Tetragonal Tl6Sb5Bi from first principles

Tl6Sb5Bi was modelled from In6Sb5Bi (P-4m2; itself made from InSb by substitution) by replacing In by Tl.

The DFT code relaxed the cell in PBE, with the DFT code's soft PAW datasets, plane waves to 420 eV, Gaussian smearing of 0.1 eV. A copy was also relaxed with the machine-learned potential PET-OMAD-S and r2SCAN.

Computing times, on virtual CPUs of a shared Intel Xeon (Granite Rapids) server
Method | k-points | One run
PBE | 7×7×2 | 4.5 min on 1 CPU
r2SCAN | 7×7×2 | 2.3 min on 2 CPUs
PET-OMAD-S | n/a | under 1 s on 1 CPU
One run is the wall time to compute the 12-atom cell from scratch, at fixed geometry with those k-points, plus any analysis of its bands, orbitals and charges, which differs between methods.

The density of states is a broadened average over interpolated bands, and can be 20% or more from the value at the Fermi level itself. The orbitals' densities at the program's own Fermi level add up to more than the PBE density of states. Two such values in three are over 10% too low, and some by half. PBE: This metal's shear constants change too much with the k-mesh or smearing to give.

data_Tl6Sb5Bi
_symmetry_space_group_name_H-M 'P-4m2'
_symmetry_Int_Tables_number 115
_cell_length_a 4.834
_cell_length_b 4.834
_cell_length_c 20.474
_cell_angle_alpha 90
_cell_angle_beta 90
_cell_angle_gamma 90
loop_
_atom_site_label
_atom_site_fract_x
_atom_site_fract_y
_atom_site_fract_z
Tl1 0 0.5 0.0878
Tl2 0.5 0 0.2531
Tl3 0 0.5 0.4177
Sb1 0.5 0.5 0.1703
Sb2 0 0 0.3353
Sb3 0.5 0.5 0.5
Bi1 0 0 0

Formation energy (eV/atom): PBE gives 0.149, PET-OMAD-S gives 0.181, r2SCAN gives 0.104
Volume per atom (Å³): PBE gives 39.86, PET-OMAD-S gives 37.21, r2SCAN gives 38.14
Bulk modulus (GPa): PBE gives 29, PET-OMAD-S gives 37
Density of states within 0.4 eV of E_F (states/eV per atom): PBE gives 0.22, r2SCAN gives 0.15
Highest phonon at Γ (cm⁻¹): PBE gives 130, PET-OMAD-S gives 141

It has no band gap in PBE.

At 0 K, PBE finds no imaginary vibration at the zone centre. In PBE it is unstable against its elements.